Hf2CoPt (P21/m)

Hf2CoPt was derived from Hf2CoNi (P21/m) by replacing Ni by Pt.

How was it computed?
The geometry is from r2SCAN (VASP, 450 eV cutoff) under symmetry constraints. Values from the machine-learned potential MACE-MPA-0 follow a separate relaxation.

Computing times, on virtual CPUs of a shared Intel Xeon server
Method | k-points | One run
r2SCAN (VASP) | 9×10×7 | not given
r2SCAN (GPAW) | 9×10×7 | 8 min on 8 CPUs
MACE-MPA-0 | n/a | under 1 s on 1 CPU
PBEsol+DMFT (w2dynamics) | 8×8×6 | not given
One run is the wall time to compute the 8-atom cell from scratch, at fixed geometry with those k-points, plus any analysis of its bands, orbitals and charges, which differs between methods. DMFT's k-points and times are for primitive cells, which can have fewer atoms, and one run covers its bands and all the iterations of its loop.

The properties listed below are for a state with no moment on Co. The density of states is a broadened average over interpolated bands, and can be 20% or more from the value at the Fermi level itself.

Where are the atoms?
The crystal is monoclinic (P21/m). Its primitive cell in extended XYZ format, in Å:
8
Lattice="5.2952 0 -0.0012 0 4.1727 0 -2.1546 0 6.1745" pbc="T T T"
Co 2.983 3.13 1.843
Co 0.158 1.043 4.33
Pt 1.863 3.13 4.877
Pt 1.277 1.043 1.296
Hf 0.134 3.13 2.66
Hf 3.007 1.043 3.514
Hf -0.801 3.13 5.693
Hf 3.941 1.043 0.48

What does the calculation predict?
Property | Method and value
Formation energy (eV/atom) | r2SCAN gives −0.754, MACE-MPA-0 gives −0.784
Volume per atom (Å³) | r2SCAN gives 17.05, MACE-MPA-0 gives 17.43
Bulk modulus (GPa) | MACE-MPA-0 gives 165
Density of states within 0.4 eV of E_F (states/eV per atom) | r2SCAN gives 0.68

It has no band gap in r2SCAN. Dynamical mean-field theory (PBEsol+DMFT in w2dynamics; U = 7.3 eV and J = 0.88 eV on Co d) describes the paramagnet at 600 K. Such results depend on U and J. The paramagnet is a Fermi liquid. It has a mass enhancement of 1.1 and no large unscreened d moment.

What is known of its stability?
At 0 K, MACE-MPA-0 finds it unstable, with imaginary vibration in a supercell of 64 atoms (down to 56i cm⁻¹).